Relaxed structures: In3SeF7

In In3SeF7, a fraction x of the Se atoms was replaced by Te. Every composition used one cell of 22 atoms with 2 of these sites, and the atoms and the lattice relaxed.

In3SeF7 (P3m1), relaxed in rev-vdW-DF2 (VASP):
{"group": "P3m1", "cell": {"a": 6.885, "c": 5.578}, "sites": [["F", "1b", "1/3", "2/3", 0.1962], ["F", "3d", 0.1843, 0.3686, 0.844], ["F", "3d", 0.3782, 0.1891, 0.2061], ["In", "3d", 0.5045, 0.009, 0.0009], ["Se", "1c", "2/3", "1/3", 0.6861]]}

In3TeF7 (Cm), relaxed in rev-vdW-DF2 (VASP):
{"group": "Cm", "cell": {"a": 12.046, "b": 6.952, "c": 5.968, "beta": 90.04}, "sites": [["F", "2a", 0.3336, 0, 0.1841], ["F", "2a", 0.3597, 0.5, 0.1965], ["F", "2a", 0.4842, 0, 0.8633], ["F", "4b", 0.0703, 0.2107, 0.1964], ["F", "4b", 0.2577, 0.2266, 0.864], ["In", "2a", 0.1624, 0, 0.0017], ["In", "4b", 0.4188, 0.2563, 0.0016], ["Te", "2a", 0.4999, 0.5, 0.6657]]}
